Relaxed structures: SnPt3S4Se4

One point defect at a time was put into SnPt3S4Se4: Sn vacancy; S-on-Pt antisite (site 2 of 3). The perfect cell has 48 atoms. Its lattice was held, and the atoms relaxed.

SnPt3S4Se4 (P3m1), relaxed in r2SCAN+rVV10:
{"group": "P3m1", "cell": {"a": 3.66, "c": 21.961}, "sites": [["Pt", "1a", 0, 0, 0.5069], ["Pt", "1a", 0, 0, 0.7586], ["Pt", "1a", 0, 0, 0.9925], ["S", "1b", "1/3", "2/3", 0.046], ["S", "1b", "1/3", "2/3", 0.3089], ["S", "1c", "2/3", "1/3", 0.1753], ["S", "1c", "2/3", "1/3", 0.9394], ["Se", "1b", "1/3", "2/3", 0.5675], ["Se", "1b", "1/3", "2/3", 0.8193], ["Se", "1c", "2/3", "1/3", 0.4459], ["Se", "1c", "2/3", "1/3", 0.6977], ["Sn", "1a", 0, 0, 0.242]]}

A neutral Sn vacancy in SnPt3S4Se4 (P3m1), 48-atom cell, relaxed in r2SCAN+D3(BJ):
{"group": "P3m1", "cell": {"a": 7.319, "c": 21.843}, "sites": [["Pt", "1a", 0, 0, 0.2496], ["Pt", "1a", 0, 0, 0.5084], ["Pt", "1a", 0, 0, 0.9982], ["Pt", "3d", 0.5, 0, 0.2493], ["Pt", "3d", 0.5, 0.0001, 0.9981], ["Pt", "3d", 0.5001, 0.0002, 0.51], ["S", "1b", "1/3", "2/3", 0.0519], ["S", "1b", "1/3", "2/3", 0.8098], ["S", "1c", "2/3", "1/3", 0.6738], ["S", "1c", "2/3", "1/3", 0.9439], ["S", "3d", 0.1665, 0.3331, 0.9442], ["S", "3d", 0.1678, 0.3356, 0.6757], ["S", "3d", 0.3336, 0.1668, 0.0517], ["S", "3d", 0.3377, 0.1688, 0.8069], ["Se", "1b", "1/3", "2/3", 0.3106], ["Se", "1b", "1/3", "2/3", 0.575], ["Se", "1c", "2/3", "1/3", 0.1878], ["Se", "1c", "2/3", "1/3", 0.4476], ["Se", "3d", 0.1665, 0.3331, 0.188], ["Se", "3d", 0.1681, 0.3363, 0.4481], ["Se", "3d", 0.3315, 0.1658, 0.5697], ["Se", "3d", 0.3338, 0.1669, 0.3107], ["Sn", "3d", 0.5, 0.0001, 0.743]]}

A neutral Sn vacancy in SnPt3S4Se4 (P3m1), 48-atom cell, relaxed in rVV10:
{"group": "P3m1", "cell": {"a": 7.506, "c": 21.257}, "sites": [["Pt", "1b", "1/3", "2/3", 0.2473], ["Pt", "1b", "1/3", "2/3", 0.5057], ["Pt", "1b", "1/3", "2/3", 0.9964], ["Pt", "3d", 0.3327, 0.1664, 0.5069], ["Pt", "3d", 0.3333, 0.1667, 0.996], ["Pt", "3d", 0.3333, 0.1667, 0.247], ["S", "1a", 0, 0, 0.6789], ["S", "1a", 0, 0, 0.9385], ["S", "1c", "2/3", "1/3", 0.0524], ["S", "1c", "2/3", "1/3", 0.8211], ["S", "3d", 0.0007, 0.5004, 0.9402], ["S", "3d", 0.1661, 0.3321, 0.0517], ["S", "3d", 0.1685, 0.337, 0.8166], ["S", "3d", 0.5024, 0.0048, 0.6803], ["Se", "1a", 0, 0, 0.1827], ["Se", "1a", 0, 0, 0.4413], ["Se", "1c", "2/3", "1/3", 0.311], ["Se", "1c", "2/3", "1/3", 0.5759], ["Se", "3d", 0.0001, 0.5001, 0.1829], ["Se", "3d", 0.1664, 0.3327, 0.3111], ["Se", "3d", 0.1673, 0.3346, 0.57], ["Se", "3d", 0.5013, 0.0027, 0.4428], ["Sn", "3d", 0.332, 0.166, 0.7517]]}

A neutral Sn vacancy in SnPt3S4Se4 (P3m1), 48-atom cell, relaxed in r2SCAN+rVV10:
{"group": "P3m1", "cell": {"a": 7.321, "c": 21.961}, "sites": [["Pt", "1b", "1/3", "2/3", 0.2493], ["Pt", "1b", "1/3", "2/3", 0.5093], ["Pt", "1b", "1/3", "2/3", 0.997], ["Pt", "3d", 0.3332, 0.1666, 0.5108], ["Pt", "3d", 0.3333, 0.1666, 0.9969], ["Pt", "3d", 0.3333, 0.1667, 0.2491], ["S", "1a", 0, 0, 0.6748], ["S", "1a", 0, 0, 0.9429], ["S", "1c", "2/3", "1/3", 0.0505], ["S", "1c", "2/3", "1/3", 0.8103], ["S", "3d", 0.0003, 0.5001, 0.9432], ["S", "3d", 0.1642, 0.3285, 0.8075], ["S", "3d", 0.1665, 0.333, 0.0504], ["S", "3d", 0.5005, 0.001, 0.6769], ["Se", "1a", 0, 0, 0.1878], ["Se", "1a", 0, 0, 0.4488], ["Se", "1c", "2/3", "1/3", 0.31], ["Se", "1c", "2/3", "1/3", 0.5751], ["Se", "3d", 0.0003, 0.5001, 0.188], ["Se", "3d", 0.1664, 0.3328, 0.3102], ["Se", "3d", 0.1676, 0.3351, 0.5702], ["Se", "3d", 0.5014, 0.0029, 0.449], ["Sn", "3d", 0.3335, 0.1667, 0.7435]]}

A neutral S-on-Pt antisite (site 2 of 3) in SnPt3S4Se4 (P3m1), 48-atom cell, relaxed in r2SCAN+D3(BJ):
{"group": "P3m1", "cell": {"a": 7.319, "c": 21.843}, "sites": [["Pt", "1a", 0, 0, 0.0068], ["Pt", "1a", 0, 0, 0.4931], ["Pt", "3d", 0, 0.5, 0.2426], ["Pt", "3d", 0.0004, 0.5002, 0.4933], ["Pt", "3d", 0.5003, 0.0006, 0.0066], ["S", "1a", 0, 0, 0.2425], ["S", "1b", "1/3", "2/3", 0.0605], ["S", "1b", "1/3", "2/3", 0.8244], ["S", "1c", "2/3", "1/3", 0.6904], ["S", "1c", "2/3", "1/3", 0.9527], ["S", "3d", 0.1667, 0.3334, 0.6904], ["S", "3d", 0.1668, 0.3335, 0.9533], ["S", "3d", 0.3334, 0.1667, 0.8244], ["S", "3d", 0.3338, 0.1669, 0.06], ["Se", "1b", "1/3", "2/3", 0.3037], ["Se", "1b", "1/3", "2/3", 0.5547], ["Se", "1c", "2/3", "1/3", 0.1815], ["Se", "1c", "2/3", "1/3", 0.432], ["Se", "3d", 0.1669, 0.3337, 0.4323], ["Se", "3d", 0.17, 0.3401, 0.1791], ["Se", "3d", 0.3334, 0.1667, 0.5543], ["Se", "3d", 0.3407, 0.1703, 0.3063], ["Sn", "1a", 0, 0, 0.7575], ["Sn", "3d", 0.5, 0, 0.7575]]}

A neutral S-on-Pt antisite (site 2 of 3) in SnPt3S4Se4 (P3m1), 48-atom cell, relaxed in rVV10:
{"group": "P3m1", "cell": {"a": 7.506, "c": 21.257}, "sites": [["Pt", "1a", 0, 0, 0.0056], ["Pt", "1a", 0, 0, 0.494], ["Pt", "3d", 0.0007, 0.5004, 0.4944], ["Pt", "3d", 0.5, 0, 0.2435], ["Pt", "3d", 0.5005, 0.0009, 0.0053], ["S", "1a", 0, 0, 0.2427], ["S", "1b", "1/3", "2/3", 0.0617], ["S", "1b", "1/3", "2/3", 0.827], ["S", "1c", "2/3", "1/3", 0.6865], ["S", "1c", "2/3", "1/3", 0.9493], ["S", "3d", 0.1667, 0.3334, 0.6865], ["S", "3d", 0.1669, 0.3337, 0.9501], ["S", "3d", 0.3333, 0.1667, 0.8269], ["S", "3d", 0.3341, 0.167, 0.0608], ["Se", "1b", "1/3", "2/3", 0.3073], ["Se", "1b", "1/3", "2/3", 0.5585], ["Se", "1c", "2/3", "1/3", 0.1798], ["Se", "1c", "2/3", "1/3", 0.4301], ["Se", "3d", 0.167, 0.3341, 0.4308], ["Se", "3d", 0.1711, 0.3421, 0.1771], ["Se", "3d", 0.3335, 0.1667, 0.5578], ["Se", "3d", 0.3416, 0.1708, 0.3099], ["Sn", "1a", 0, 0, 0.757], ["Sn", "3d", 0, 0.5, 0.757]]}

A neutral S-on-Pt antisite (site 2 of 3) in SnPt3S4Se4 (P3m1), 48-atom cell, relaxed in r2SCAN+rVV10:
{"group": "P3m1", "cell": {"a": 7.321, "c": 21.961}, "sites": [["Pt", "1a", 0, 0, 0.0066], ["Pt", "1a", 0, 0, 0.4934], ["Pt", "3d", 0, 0.5, 0.2422], ["Pt", "3d", 0.0004, 0.5002, 0.4936], ["Pt", "3d", 0.5003, 0.0006, 0.0064], ["S", "1a", 0, 0, 0.2422], ["S", "1b", "1/3", "2/3", 0.0601], ["S", "1b", "1/3", "2/3", 0.8244], ["S", "1c", "2/3", "1/3", 0.6908], ["S", "1c", "2/3", "1/3", 0.9527], ["S", "3d", 0.1667, 0.3334, 0.6908], ["S", "3d", 0.1668, 0.3335, 0.9532], ["S", "3d", 0.3334, 0.1667, 0.8244], ["S", "3d", 0.3338, 0.1669, 0.0596], ["Se", "1b", "1/3", "2/3", 0.3031], ["Se", "1b", "1/3", "2/3", 0.5548], ["Se", "1c", "2/3", "1/3", 0.1814], ["Se", "1c", "2/3", "1/3", 0.4326], ["Se", "3d", 0.1669, 0.3337, 0.4329], ["Se", "3d", 0.1701, 0.3402, 0.1789], ["Se", "3d", 0.3334, 0.1667, 0.5544], ["Se", "3d", 0.3411, 0.1706, 0.3058], ["Sn", "1a", 0, 0, 0.7577], ["Sn", "3d", 0.5, 0, 0.7577]]}
